Relaxed structures: Ti2AlC

Films of Ti2AlC with (11-20) faces were cut to different thicknesses. Each has the bulk's composition, and bare surfaces. Indices refer to the conventional cell of the ordered crystal (R3m). The in-plane lattice was held at the bulk's, and all atoms relaxed.

Ti2AlC (R3m), relaxed in r2SCAN+D3(BJ)-ATM:
{"group": "R3m", "cell": {"a": 3.039, "c": 20.583}, "sites": [["Al", "3a", 0, 0, 0.4448], ["C", "3a", 0, 0, 0.612], ["Ti", "3a", 0, 0, 0.0003], ["Ti", "3a", 0, 0, 0.2224]]}

The (11-20) surface of Ti2AlC (R3m), 4.5 Å film, relaxed in r2SCAN:
12
Lattice="7.109 0.0012 0 -1.3092 5.1175 0 0 0 16.0327" pbc="T T F"
C 0.007 4.515 6.539
Ti 2.075 1.247 6.593
Ti 6.379 2.648 6.631
Al 4.667 0.375 6.669
C 0.674 1.958 8.016
Al 3.973 2.934 8.016
Ti 1.357 3.968 8.016
Ti 5.773 5.109 8.016
Al 4.667 0.375 9.364
Ti 2.075 1.247 9.44
Ti 6.379 2.648 9.401
C 0.007 4.515 9.493

The (11-20) surface of Ti2AlC (R3m), 4.5 Å film, relaxed in PBEsol:
12
Lattice="7.0645 0 0 -1.3019 5.0889 0 0 0 16.0327" pbc="T T F"
C 0.013 4.494 6.549
Ti 2.042 1.262 6.597
Ti 6.351 2.627 6.637
Al 4.634 0.364 6.663
C 0.67 1.946 8.016
Al 3.95 2.901 8.016
Ti 1.351 3.941 8.016
Ti 5.739 5.072 8.016
Al 4.634 0.364 9.37
Ti 2.042 1.262 9.436
Ti 6.351 2.627 9.396
C 0.013 4.494 9.484

The (11-20) surface of Ti2AlC (R3m), 4.5 Å film, relaxed in r2SCAN+D3(BJ)-ATM:
12
Lattice="7.082 0.0005 0 -1.3047 5.0999 0 0 0 16.0327" pbc="T T F"
C 0.007 4.501 6.537
Ti 2.066 1.249 6.587
Ti 6.354 2.635 6.628
Al 4.649 0.368 6.668
C 0.672 1.953 8.016
Al 3.958 2.92 8.016
Ti 1.355 3.955 8.016
Ti 5.748 5.091 8.016
Al 4.649 0.368 9.364
Ti 2.066 1.249 9.446
Ti 6.354 2.635 9.404
C 0.007 4.501 9.495

The (11-20) surface of Ti2AlC (R3m), 6.1 Å film, relaxed in r2SCAN:
16
Lattice="7.109 0.0012 0 -1.3092 5.1175 0 0 0 17.5491" pbc="T T F"
Ti 2.042 1.208 6.524
C 0.016 4.49 6.532
Ti 6.423 2.64 6.562
Al 4.615 0.477 6.971
C 0.681 1.945 7.912
Al 3.988 2.95 7.864
Ti 1.355 3.95 8.06
Ti 5.799 5.07 8.061
Ti 2.01 1.392 9.489
Ti 6.453 2.512 9.489
C 0.026 4.504 9.638
Al 4.643 0.391 9.685
Al 3.961 3.036 10.578
Ti 7.077 0.082 10.987
C 0.67 1.932 11.017
Ti 1.387 3.767 11.026

The (11-20) surface of Ti2AlC (R3m), 6.1 Å film, relaxed in PBEsol:
16
Lattice="7.0645 0 0 -1.3019 5.0889 0 0 0 17.5491" pbc="T T F"
Ti 2.006 1.226 6.529
C 0.018 4.47 6.541
Ti -0.665 2.614 6.568
Al 4.581 0.467 6.966
C 0.679 1.933 7.934
Al 3.964 2.924 7.867
Ti 1.343 3.927 8.06
Ti 5.766 5.04 8.065
Ti 1.994 1.382 9.489
Ti 6.417 2.495 9.484
C 0.029 4.478 9.615
Al 4.615 0.38 9.682
Al 3.93 3.011 10.583
Ti -0.014 0.069 10.981
C 0.669 1.925 11.008
Ti 1.355 3.77 11.02

The (11-20) surface of Ti2AlC (R3m), 6.1 Å film, relaxed in r2SCAN+D3(BJ)-ATM:
16
Lattice="7.082 0.0005 0 -1.3047 5.0999 0 0 0 17.5491" pbc="T T F"
Ti 2.036 1.211 6.523
C 0.017 4.476 6.531
Ti 6.394 2.627 6.563
Al 4.599 0.471 6.967
C 0.678 1.94 7.914
Al 3.973 2.935 7.874
Ti 1.352 3.938 8.061
Ti 5.773 5.053 8.061
Ti 2.004 1.388 9.488
Ti 6.425 2.503 9.488
C 0.025 4.49 9.635
Al 4.625 0.385 9.675
Al 3.947 3.02 10.582
Ti 7.046 0.078 10.986
C 0.67 1.926 11.018
Ti 1.384 3.761 11.026

The (11-20) surface of Ti2AlC (R3m), 7.6 Å film, relaxed in r2SCAN:
20
Lattice="7.109 0.0012 0 -1.3092 5.1175 0 0 0 19.0654" pbc="T T F"
C 0.014 4.494 6.517
Ti 2.064 1.221 6.554
Ti 6.383 2.64 6.613
Al 4.628 0.462 6.914
C 0.673 1.966 7.929
Ti 1.344 3.959 8.015
Ti 5.8 5.104 8.015
Al 3.988 2.93 8.095
Al 4.687 0.264 9.533
Ti 2.023 1.399 9.533
Ti 6.445 2.532 9.533
C 0.008 4.523 9.533
Al 3.988 2.93 10.971
Ti 5.8 5.104 11.05
C 0.673 1.966 11.137
Ti 1.344 3.959 11.05
Al 4.628 0.462 12.151
Ti 2.064 1.221 12.511
Ti 6.383 2.64 12.452
C 0.014 4.494 12.548

The (11-20) surface of Ti2AlC (R3m), 7.6 Å film, relaxed in PBEsol:
20
Lattice="7.0645 0 0 -1.3019 5.0889 0 0 0 19.0654" pbc="T T F"
C 0.016 4.479 6.533
Ti 2.025 1.243 6.562
Ti 6.36 2.617 6.623
Al 4.594 0.448 6.908
C 0.671 1.952 7.957
Ti 1.336 3.936 8.019
Ti 5.766 5.069 8.02
Al 3.962 2.901 8.083
Al 4.657 0.259 9.533
Ti 2.004 1.391 9.533
Ti 6.411 2.517 9.533
C 0.012 4.499 9.533
Al 3.962 2.901 10.982
Ti 1.336 3.936 11.046
Ti 5.766 5.069 11.045
C 0.671 1.952 11.109
Al 4.594 0.448 12.158
Ti 6.36 2.617 12.443
Ti 2.025 1.243 12.503
C 0.016 4.479 12.532

The (11-20) surface of Ti2AlC (R3m), 7.6 Å film, relaxed in r2SCAN+D3(BJ)-ATM:
20
Lattice="7.082 0.0005 0 -1.3047 5.0999 0 0 0 19.0654" pbc="T T F"
C 0.016 4.48 6.518
Ti 2.059 1.224 6.556
Ti 6.354 2.628 6.615
Al 4.611 0.457 6.918
C 0.67 1.959 7.932
Ti 1.342 3.945 8.019
Ti 5.775 5.085 8.018
Al 3.972 2.917 8.1
Al 4.668 0.262 9.533
Ti 2.018 1.395 9.533
Ti 6.416 2.52 9.533
C 0.007 4.508 9.533
Al 3.972 2.917 10.965
Ti 1.342 3.945 11.047
Ti 5.775 5.085 11.047
C 0.67 1.959 11.133
Al 4.611 0.457 12.147
Ti 2.059 1.224 12.509
Ti 6.354 2.628 12.45
C 0.016 4.48 12.547

The (11-20) surface of Ti2AlC (R3m), 9.1 Å film, relaxed in r2SCAN:
24
Lattice="7.109 0.0012 0 -1.3092 5.1175 0 0 0 20.5818" pbc="T T F"
Ti 2.045 1.234 6.519
C 0.008 4.504 6.514
Ti 6.385 2.649 6.566
Al 4.592 0.517 7.042
C 0.666 1.958 7.902
Al 3.986 2.968 8.034
Ti 1.343 3.949 8.015
Ti 5.8 5.095 8.023
Ti 2.023 1.381 9.488
Ti -0.639 2.511 9.509
C 0.027 4.51 9.541
Al 4.686 0.263 9.727
Al 4.032 2.822 10.855
C 0.681 1.951 11.041
Ti 1.368 3.94 11.094
Ti -1.293 5.07 11.073
Al 4.64 0.41 12.547
Ti 1.998 1.39 12.567
Ti 6.455 2.536 12.559
C 0.011 4.516 12.68
Al 3.938 3.076 13.539
Ti 7.039 0.09 14.016
C 0.663 1.945 14.068
Ti 1.39 3.793 14.062

The (11-20) surface of Ti2AlC (R3m), 9.1 Å film, relaxed in PBEsol:
24
Lattice="7.0645 0 0 -1.3019 5.0889 0 0 0 20.5818" pbc="T T F"
Ti 2.015 1.253 6.541
C 0.014 4.485 6.535
Ti 6.358 2.627 6.588
Al 4.565 0.499 7.031
C 0.664 1.946 7.934
Al 3.96 2.937 8.036
Ti 1.335 3.927 8.025
Ti 5.767 5.062 8.034
Ti 2.004 1.374 9.496
Ti -0.636 2.498 9.509
C 0.025 4.484 9.546
Al 4.652 0.263 9.721
Al 4.001 2.807 10.86
C 0.676 1.94 11.036
Ti 1.353 3.918 11.086
Ti -1.287 5.043 11.073
Al 4.611 0.392 12.546
Ti 6.418 2.518 12.548
Ti 1.986 1.382 12.557
C 0.013 4.49 12.648
Al 3.914 3.044 13.551
Ti 7.009 0.082 13.994
C 0.665 1.941 14.047
Ti 1.364 3.798 14.041

The (11-20) surface of Ti2AlC (R3m), 9.1 Å film, relaxed in r2SCAN+D3(BJ)-ATM:
24
Lattice="7.082 0.0005 0 -1.3047 5.0999 0 0 0 20.5818" pbc="T T F"
Ti 2.039 1.237 6.524
C 0.01 4.49 6.518
Ti 6.357 2.637 6.57
Al 4.575 0.514 7.049
C 0.663 1.951 7.909
Al 3.971 2.956 8.048
Ti 1.341 3.935 8.022
Ti 5.775 5.076 8.029
Ti 2.019 1.377 9.491
Ti 6.44 2.501 9.511
C 0.026 4.493 9.543
Al 4.668 0.26 9.726
Al 4.015 2.81 10.856
C 0.678 1.943 11.039
Ti 1.367 3.927 11.091
Ti 5.788 5.051 11.07
Al 4.623 0.406 12.534
Ti 1.994 1.385 12.56
Ti 6.428 2.526 12.552
C 0.011 4.501 12.673
Al 3.922 3.064 13.532
Ti 7.009 0.087 14.012
C 0.663 1.94 14.063
Ti 1.387 3.787 14.058
